Relaxed structures: GeSi5

In GeSi5, every Ge atom was replaced by C or Sn. Each began in the structure of GeSi5, and the atoms and the lattice relaxed within its symmetry.

GeSi5 (P3m1), relaxed in rSCAN (GPAW):
{"group": "P3m1", "cell": {"a": 3.873, "c": 9.486}, "sites": [["Ge", "1a", 0, 0, 0.8334], ["Si", "1a", 0, 0, 0.5797], ["Si", "1b", "1/3", "2/3", 0.2499], ["Si", "1b", "1/3", "2/3", 0.4985], ["Si", "1c", "2/3", "1/3", 0.1681], ["Si", "1c", "2/3", "1/3", 0.9204]]}

CSi5 (P3m1), relaxed in rSCAN (GPAW):
{"group": "P3m1", "cell": {"a": 3.595, "c": 8.973}, "sites": [["C", "1a", 0, 0, 0.8282], ["Si", "1a", 0, 0, 0.6149], ["Si", "1b", "1/3", "2/3", 0.252], ["Si", "1b", "1/3", "2/3", 0.5123], ["Si", "1c", "2/3", "1/3", 0.1516], ["Si", "1c", "2/3", "1/3", 0.8909]]}
